Orthorhombic Mn3S2Se from first principles

The starting structure is that of MnS (Fm-3m), with 1/3 of the S replaced by Se in one ordered arrangement.

LDA: plane-wave DFT (Quantum ESPRESSO), gave the structure
PET-OMat-S: machine-learned potential, relaxed for itself

Computing times, on virtual CPUs of a shared server
Method | k-points | One run
LDA (Quantum ESPRESSO) | 12×12×12 | 3.2 min on 16 CPUs
PET-OMat-S | n/a | under 1 s on 1 CPU
One run is the wall time to compute the 6-atom cell from scratch, at fixed geometry with those k-points, plus any analysis of its bands, orbitals and charges, which differs between methods.

The density of states is a broadened average over interpolated bands, and can be 20% or more from the value at the Fermi level itself. The formation energy's elemental references include antiferromagnetic fcc Mn and the S8 molecule. Bulk Mn3S2Se was computed with parallel spins. At its relaxed geometry under LDA, one antiparallel start ends about 75 meV per magnetic atom higher, and no other order was tried.

The crystal is orthorhombic, Immm (No. 71), with a = 3.463 Å, b = 4.908 Å, c = 10.407 Å. Its sites are S 4j (1/2, 0, 0.1635); Mn 2a (0, 0, 0), 4i (0, 0, 0.3184); Se 2d (0, 1/2, 0).

At 0 K, PET-OMat-S finds no imaginary vibration in a supercell of 48 atoms.

Property | LDA | PET-OMat-S
Formation energy (eV/atom) | −0.288 | −0.455
Spin moment per atom (μB) | 1.85 | n/a
Volume per atom (Å³) | 14.74 | 16.95
Bulk modulus (GPa) | n/a | 29
Density of states at E_F (states/eV per atom) | 0.77 | n/a

It has no band gap in LDA, and the states at the Fermi level are mainly Mn d. In VASP, LDA gives a formation energy of −0.245 eV/atom and a density of states at E_F of 0.84 states/eV per atom.